Ta5Mo3 (P4mm)

The starting structure is a calculated one from the Alexandria database (agm003261871).

How was it computed?
Our DFT code relaxed the cell in r2SCAN, with our DFT code's soft PAW datasets, plane waves to 500 eV, Gaussian smearing of 0.1 eV. A copy was also relaxed with PBEsol (our DFT code).

Computing times, on virtual CPUs of a shared AMD EPYC server
Method | k-points | One run
r2SCAN (our DFT code) | 12×12×3 | 76 s on 1 CPU
PBEsol (our DFT code) | 12×12×3 | 55 s on 1 CPU
r2SCAN-L (VASP) | 12×12×3 | not given
TPSS (Quantum ESPRESSO) | 12×12×3 | not given
HSE06 (our DFT code) | 10×10×3 | 56 s on 6 CPUs
One run is the wall time to compute the 8-atom cell from scratch, at fixed geometry with those k-points, plus any analysis of its bands, orbitals and charges, which differs between methods.

The resistivity is only the part that phonons cause in a perfect, ordered crystal, by the Boltzmann equation with harmonic phonons and no thermal expansion. In tests, half of 74 compounds measured 1.1 to 2 times r2SCAN's value, or 1.2 to 2.1 times PBEsol's, in part from their defects. A quarter measured more, carbides often several times as much, and a few about a third less than was computed. Spin-orbit coupling is left out, and can matter with Ta: in tests with Ta, W, Re, Ir and Pt, leaving it out put the resistivity 4 to 36% low. The mean over directions is the inverse of the mean conductivity, and is near a polycrystal's value.

Where are the atoms?
data_Ta5Mo3
_symmetry_space_group_name_H-M 'P4mm'
_symmetry_Int_Tables_number 99
_cell_length_a 3.222
_cell_length_b 3.222
_cell_length_c 13.109
_cell_angle_alpha 90
_cell_angle_beta 90
_cell_angle_gamma 90
loop_
_atom_site_label
_atom_site_fract_x
_atom_site_fract_y
_atom_site_fract_z
Mo1 0 0 0.7589
Mo2 0.5 0.5 0.1216
Mo3 0.5 0.5 0.8734
Ta1 0 0 0.0001
Ta2 0 0 0.2415
Ta3 0 0 0.504
Ta4 0.5 0.5 0.3747
Ta5 0.5 0.5 0.6343

What does the calculation predict?
Property | Method and value
Formation energy (eV/atom) | r2SCAN gives −0.112, PBEsol gives −0.109
Volume per atom (Å³) | r2SCAN gives 17.01, PBEsol gives 16.66
Resistivity from phonons at 300 K (mean over directions), in μΩ cm | r2SCAN gives 11.6, PBEsol gives 9.6
Bulk modulus (GPa) | PBEsol gives 233

It has no band gap in r2SCAN, and the states at the Fermi level are mainly Ta d and Mo d. It has none in HSE06 either.

What is known of its stability?
At 0 K, r2SCAN finds no imaginary vibration in a supercell of 256 atoms.